Relaxed structures: RhPt3Cu12

The amount of Ni in RhPt3Cu12 was varied, by putting it in place of one Cu atom (site 3 of 5) in cells of 32 and 16 atoms. In each cell the atoms and the lattice relaxed.

RhPt3Cu12 (P4/mmm), relaxed in PBEsol:
{"group": "P4/mmm", "cell": {"a": 3.659, "c": 14.62}, "sites": [["Cu", "1c", 0.5, 0.5, 0], ["Cu", "1d", 0.5, 0.5, 0.5], ["Cu", "2h", 0.5, 0.5, 0.2489], ["Cu", "4i", 0, 0.5, 0.1232], ["Cu", "4i", 0, 0.5, 0.3744], ["Pt", "1b", 0, 0, 0.5], ["Pt", "2g", 0, 0, 0.2487], ["Rh", "1a", 0, 0, 0]]}

RhPt3Cu12 (P4/mmm), relaxed in HSE06:
{"group": "P4/mmm", "cell": {"a": 3.695, "c": 14.915}, "sites": [["Cu", "1c", 0.5, 0.5, 0], ["Cu", "1d", 0.5, 0.5, 0.5], ["Cu", "2h", 0.5, 0.5, 0.2486], ["Cu", "4i", 0, 0.5, 0.1233], ["Cu", "4i", 0, 0.5, 0.3744], ["Pt", "1b", 0, 0, 0.5], ["Pt", "2g", 0, 0, 0.249], ["Rh", "1a", 0, 0, 0]]}

Ni substituting for Cu (site 3 of 5) in RhPt3Cu12 (P4/mmm), 4.17% Ni, relaxed in r2SCAN:
{"group": "I4mm", "cell": {"a": 5.189, "c": 29.426}, "sites": [["Cu", "2a", 0, 0, 0.2502], ["Cu", "2a", 0, 0, 0.3755], ["Cu", "2a", 0, 0, 0.5006], ["Cu", "2a", 0, 0, 0.6244], ["Cu", "2a", 0, 0, 0.7493], ["Cu", "2a", 0, 0, 0.8757], ["Cu", "2a", 0, 0, 0.9998], ["Cu", "8c", 0.2479, 0.2479, 0.062], ["Cu", "8c", 0.2483, 0.2483, 0.1868], ["Cu", "8c", 0.2495, 0.2495, 0.8127], ["Cu", "8c", 0.2496, 0.2496, 0.4385], ["Ni", "2a", 0, 0, 0.1246], ["Pt", "4b", 0, 0.5, 0.1243], ["Pt", "4b", 0, 0.5, 0.2498], ["Pt", "4b", 0, 0.5, 0.3756], ["Rh", "4b", 0, 0.5, 0.0002]]}

Ni substituting for Cu (site 3 of 5) in RhPt3Cu12 (P4/mmm), 4.17% Ni, relaxed in PBEsol:
{"group": "I4mm", "cell": {"a": 5.17, "c": 29.241}, "sites": [["Cu", "2a", 0, 0, 0.2501], ["Cu", "2a", 0, 0, 0.3755], ["Cu", "2a", 0, 0, 0.5006], ["Cu", "2a", 0, 0, 0.6244], ["Cu", "2a", 0, 0, 0.7493], ["Cu", "2a", 0, 0, 0.8757], ["Cu", "2a", 0, 0, 0.9999], ["Cu", "8c", 0.2481, 0.2481, 0.062], ["Cu", "8c", 0.2484, 0.2484, 0.1868], ["Cu", "8c", 0.2496, 0.2496, 0.8127], ["Cu", "8c", 0.2496, 0.2496, 0.4385], ["Ni", "2a", 0, 0, 0.1246], ["Pt", "4b", 0, 0.5, 0.1243], ["Pt", "4b", 0, 0.5, 0.2498], ["Pt", "4b", 0, 0.5, 0.3756], ["Rh", "4b", 0, 0.5, 0.0002]]}

Ni substituting for Cu (site 3 of 5) in RhPt3Cu12 (P4/mmm), 8.33% Ni, relaxed in r2SCAN:
16
Lattice="3.6695 0 0 0 3.6695 0 0 0 14.66" pbc="T T T"
Rh 0 0 0.015
Cu 1.835 1.835 0.017
Cu 1.835 0 1.829
Cu 0 1.835 1.829
Pt 0 0 3.643
Ni 1.835 1.835 3.651
Cu 1.835 0 5.465
Cu 0 1.835 5.465
Pt 0 0 7.317
Cu 1.835 1.835 7.312
Cu 1.835 0 9.163
Cu 0 1.835 9.163
Pt 0 0 11.014
Cu 1.835 1.835 11.012
Cu 1.835 0 12.862
Cu 0 1.835 12.862

Ni substituting for Cu (site 3 of 5) in RhPt3Cu12 (P4/mmm), 8.33% Ni, relaxed in PBEsol:
16
Lattice="3.6541 0 0 0 3.6541 0 0 0 14.588" pbc="T T T"
Rh 0 0 0.014
Cu 1.827 1.827 0.017
Cu 1.827 0 1.82
Cu 0 1.827 1.82
Pt 0 0 3.626
Ni 1.827 1.827 3.632
Cu 1.827 0 5.439
Cu 0 1.827 5.439
Pt 0 0 7.281
Cu 1.827 1.827 7.277
Cu 1.827 0 9.118
Cu 0 1.827 9.118
Pt 0 0 10.959
Cu 1.827 1.827 10.958
Cu 1.827 0 12.798
Cu 0 1.827 12.798

Ni substituting for Cu (site 3 of 5) in RhPt3Cu12 (P4/mmm), 8.33% Ni, relaxed in HSE06:
16
Lattice="3.6795 0 0 0 3.6795 0 0 0 14.9274" pbc="T T T"
Rh 0 0 0.012
Cu 1.84 1.84 0.013
Cu 1.84 0 1.864
Cu 0 1.84 1.864
Pt 0 0 3.719
Ni 1.84 1.84 3.717
Cu 1.84 0 5.569
Cu 0 1.84 5.569
Cu 1.84 1.84 7.449
Pt 0 0 7.453
Cu 1.84 0 9.328
Cu 0 1.84 9.328
Pt 0 0 11.207
Cu 1.84 1.84 11.215
Cu 1.84 0 13.092
Cu 0 1.84 13.092
